Relaxed structures: MnFe2Si

Shear strain was applied to MnFe2Si between [110] and [001]. The strain is the decrease of the right angle between them, in hundredths of a radian. Only the atoms relaxed in the strained cells.

MnFe2Si (Fm-3m), +1.2% shear strain between [110] and [001], spin-polarized, relaxed in r2SCAN:
{"group": "C2/m", "cell": {"a": 6.756, "b": 3.923, "c": 3.923, "beta": 124.81}, "sites": [["Fe", "4i", 0.25, 0, 0.7493], ["Mn", "2a", 0, 0, 0], ["Si", "2d", 0, 0.5, 0.5]]}

MnFe2Si (Fm-3m), +1.2% shear strain between [110] and [001], spin-polarized, relaxed in PBEsol:
{"group": "C2/m", "cell": {"a": 6.722, "b": 3.903, "c": 3.903, "beta": 124.81}, "sites": [["Fe", "4i", 0.25, 0, 0.7492], ["Mn", "2a", 0, 0, 0], ["Si", "2d", 0, 0.5, 0.5]]}

MnFe2Si (Fm-3m), +1.2% shear strain between [110] and [001], spin-polarized, relaxed in HSE06 (doubtful):
{"group": "C2/m", "cell": {"a": 7.103, "b": 4.124, "c": 4.124, "beta": 124.81}, "sites": [["Fe", "4i", 0.2495, 0, 0.7499], ["Mn", "2a", 0, 0, 0], ["Si", "2d", 0, 0.5, 0.5]]}

MnFe2Si (Fm-3m), +2.4% shear strain between [110] and [001], spin-polarized, relaxed in r2SCAN:
{"group": "C2/m", "cell": {"a": 6.718, "b": 3.923, "c": 3.923, "beta": 124.35}, "sites": [["Fe", "4i", 0.25, 0, 0.7485], ["Mn", "2a", 0, 0, 0], ["Si", "2d", 0, 0.5, 0.5]]}

MnFe2Si (Fm-3m), +2.4% shear strain between [110] and [001], spin-polarized, relaxed in PBEsol:
{"group": "C2/m", "cell": {"a": 6.684, "b": 3.903, "c": 3.903, "beta": 124.35}, "sites": [["Fe", "4i", 0.25, 0, 0.7485], ["Mn", "2a", 0, 0, 0], ["Si", "2d", 0, 0.5, 0.5]]}

MnFe2Si (Fm-3m), +2.4% shear strain between [110] and [001], spin-polarized, relaxed in HSE06 (doubtful):
{"group": "C2/m", "cell": {"a": 7.062, "b": 4.124, "c": 4.124, "beta": 124.35}, "sites": [["Fe", "4i", 0.25, 0.5, 0.2517], ["Mn", "2a", 0, 0, 0], ["Si", "2d", 0, 0.5, 0.5]]}

MnFe2Si (Fm-3m), +3.6% shear strain between [110] and [001], spin-polarized, relaxed in r2SCAN:
{"group": "C2/m", "cell": {"a": 6.679, "b": 3.923, "c": 3.924, "beta": 123.88}, "sites": [["Fe", "4i", 0.25, 0, 0.7478], ["Mn", "2a", 0, 0, 0], ["Si", "2d", 0, 0.5, 0.5]]}

MnFe2Si (Fm-3m), +3.6% shear strain between [110] and [001], spin-polarized, relaxed in PBEsol:
{"group": "C2/m", "cell": {"a": 6.646, "b": 3.903, "c": 3.904, "beta": 123.88}, "sites": [["Fe", "4i", 0.2499, 0, 0.7477], ["Mn", "2a", 0, 0, 0], ["Si", "2d", 0, 0.5, 0.5]]}

MnFe2Si (Fm-3m), +3.6% shear strain between [110] and [001], spin-polarized, relaxed in HSE06 (doubtful):
{"group": "C2/m", "cell": {"a": 7.022, "b": 4.124, "c": 4.125, "beta": 123.88}, "sites": [["Fe", "4i", 0.2494, 0.5, 0.2536], ["Mn", "2a", 0, 0, 0], ["Si", "2d", 0, 0.5, 0.5]]}
